Relaxed structures: GeS

The amount of Si in GeS was varied, by putting it in place of one S atom in cells of 32, 16 and 8 atoms. In each cell the atoms and the lattice relaxed.

Si substituting for S in GeS (Pnma), 6.25% Si, relaxed in r2SCAN+rVV10 (our DFT code):
32
Lattice="-0.0989 7.2389 4.4334 -0.0989 -7.2389 4.4334 10.495 0 -0.2446" pbc="T T T"
Ge 1.475 0.905 0.675
Ge 6.402 0.905 0.918
S 8.846 -2.709 2.016
S 8.538 0.905 2.068
S 1.397 -0.926 2.202
S 1.397 2.735 2.202
Ge 3.712 -0.863 2.721
Ge 3.712 2.673 2.721
Ge 4.035 -4.475 2.948
Ge 9.264 -4.536 3.543
Ge 9.008 -0.899 3.624
Ge 9.008 2.708 3.624
S 6.856 -4.463 4.113
S 6.856 6.273 4.113
S 6.666 -0.916 4.262
S 3.521 0.905 4.322
S 6.666 2.726 4.262
S 3.573 -2.646 4.408
S 3.573 4.456 4.408
Si 3.812 -6.334 4.662
Ge 1.216 -2.652 5.022
Ge 1.216 4.462 5.022
Ge 1.191 0.905 5.067
Ge 6.354 -2.709 5.845
Ge 6.354 4.519 5.845
Ge 6.383 0.905 5.856
S 8.747 -2.72 6.45
S 8.787 0.905 6.395
S 1.543 -0.884 6.642
S 1.543 2.694 6.642
Ge 3.936 -0.954 7.381
Ge 9.165 -0.893 7.977

Si substituting for S in GeS (Pnma), 6.25% Si, relaxed in rVV10 (our DFT code):
32
Lattice="-0.0851 7.4484 4.4286 -0.0851 -7.4484 4.4286 10.7579 0 -0.2056" pbc="T T T"
Ge 1.392 0.931 0.744
Ge 6.623 0.931 1.159
S 9.11 -2.801 1.973
S 8.956 0.931 2.005
S 1.452 -0.96 2.289
S 1.452 2.822 2.289
Ge 3.838 -0.885 2.776
Ge 3.838 2.747 2.776
Ge 4.144 -4.593 2.939
Ge 9.44 -4.67 3.565
Ge 9.286 -0.933 3.615
Ge 9.286 2.795 3.615
S 6.974 -4.634 4.14
S 6.974 6.497 4.14
S 6.859 -0.933 4.166
S 6.859 2.795 4.166
S 3.648 0.931 4.406
S 3.707 -2.732 4.46
S 3.707 4.594 4.46
Si 3.759 -6.517 4.588
Ge 1.265 -2.738 5.05
Ge 1.265 4.6 5.05
Ge 1.234 0.931 5.094
Ge 6.578 -2.773 5.82
Ge 6.573 0.931 5.798
Ge 6.578 4.635 5.82
S 9.025 -2.785 6.401
S 9.028 0.931 6.372
S 1.57 -0.91 6.693
S 1.57 2.772 6.693
Ge 4.059 -0.994 7.368
Ge 9.355 -0.916 7.993

Si substituting for S in GeS (Pnma), 6.25% Si, relaxed in LDA (GPAW) (doubtful: it relaxed to a cell whose proportions differ from the given one's by over 8%):
32
Lattice="-0.0756 7.2707 4.0767 -0.0756 -7.2707 4.0767 10.1863 0 -0.1767" pbc="T T T"
Ge 1.283 0.909 0.596
Ge 6.293 0.909 1.171
S 8.662 -2.743 1.798
S 8.602 0.909 1.848
S 1.326 -0.939 2.127
S 1.326 2.757 2.127
Ge 3.671 -0.847 2.464
Ge 3.671 2.664 2.464
Ge 3.989 -4.53 2.667
Ge 9.037 -4.559 3.35
Ge 8.843 -0.929 3.427
Ge 8.843 2.747 3.427
S 6.589 -4.517 3.829
S 6.432 -0.89 3.786
S 6.432 2.708 3.786
S 6.589 6.335 3.829
S 3.555 -2.684 4.111
S 3.484 0.909 4.076
S 3.555 4.501 4.111
Si 3.691 -6.362 4.358
Ge 1.127 -2.68 4.573
Ge 1.087 0.909 4.614
Ge 1.127 4.498 4.573
Ge 6.134 -2.677 5.43
Ge 6.137 0.909 5.413
Ge 6.134 4.495 5.43
S 8.578 0.909 5.843
S 8.587 -2.71 5.875
S 1.452 -0.893 6.177
S 1.452 2.711 6.177
Ge 3.913 -0.923 6.744
Ge 8.961 -0.894 7.426

Si substituting for S in GeS (Pnma), 12.5% Si, relaxed in r2SCAN+rVV10 (our DFT code):
16
Lattice="-0.259 3.6669 4.0464 -0.259 -3.6669 4.0464 10.9054 0 -0.6614" pbc="T T T"
S 9.109 0.917 1.3
S 1.444 -0.94 2.105
Ge 3.789 -0.847 2.647
Ge 9.34 -0.907 2.874
Ge 9.34 2.74 2.874
S 6.866 -0.896 3.149
S 6.866 2.729 3.149
S 3.462 0.917 4.202
Si 3.768 -2.75 4.5
Ge 1.012 0.917 4.531
Ge 1.157 -2.75 4.575
Ge 6.442 -2.75 4.627
Ge 6.591 0.917 4.812
S 8.94 0.917 5.309
S 1.185 -0.893 6.151
Ge 3.53 -0.986 6.693

Si substituting for S in GeS (Pnma), 12.5% Si, relaxed in rVV10 (our DFT code):
16
Lattice="-0.2445 3.7789 4.0998 -0.2445 -3.7789 4.0998 11.1524 0 -0.6151" pbc="T T T"
S 9.363 0.945 1.292
S 1.481 -0.965 2.22
Ge 3.901 -0.862 2.735
Ge 9.539 -0.931 2.9
Ge 9.539 2.82 2.9
S 7.01 -0.937 3.162
S 7.01 2.827 3.162
S 3.608 0.945 4.351
Si 3.853 -2.834 4.599
Ge 1.181 -2.834 4.708
Ge 6.615 -2.834 4.709
Ge 1.091 0.945 4.668
Ge 6.782 0.945 4.87
S 9.194 0.945 5.344
S 1.237 -0.924 6.32
Ge 3.657 -1.027 6.835

Si substituting for S in GeS (Pnma), 12.5% Si, relaxed in LDA (GPAW):
16
Lattice="-0.2959 3.6641 3.774 -0.2959 -3.6641 3.774 10.6259 0 -0.734" pbc="T T T"
Ge 6.52 0.916 0.501
S 8.915 0.916 0.982
S 1.338 -0.916 2.065
Ge 3.708 -0.849 2.445
Ge 9.095 -0.918 2.626
Ge 9.095 2.75 2.626
S 6.578 -0.916 2.685
S 6.578 2.748 2.685
S 3.413 0.916 4.103
Ge 0.988 -2.748 4.193
Si 3.609 -2.748 4.237
Ge 0.935 0.916 4.162
Ge 6.332 0.916 4.401
S 8.715 0.916 4.744
S 1.042 -0.916 5.839
Ge 3.412 -0.983 6.219

Si substituting for S in GeS (Pnma), 25% Si, relaxed in r2SCAN+rVV10 (our DFT code):
8
Lattice="0 3.6515 0 0.0592 0 3.7694 11.0645 0 0.3148" pbc="T T T"
Si 4.209 0.913 0.922
Ge 6.725 0.913 0.988
Ge 1.412 0.913 1.106
S 9.897 0.913 1.435
Ge 3.937 2.739 2.821
S 1.513 2.739 2.857
S 7.17 2.739 3.107
Ge 9.633 2.739 3.102

Si substituting for S in GeS (Pnma), 25% Si, relaxed in rVV10 (our DFT code):
8
Lattice="0 3.7908 0 0.0673 0 3.8503 11.3993 0 0.3402" pbc="T T T"
Si 4.373 0.948 0.946
Ge 6.958 0.948 1.036
Ge 1.389 0.948 1.131
S 10.23 0.948 1.474
S 1.586 2.843 2.909
Ge 4.023 2.843 2.855
S 7.393 2.843 3.204
Ge 9.915 2.843 3.208
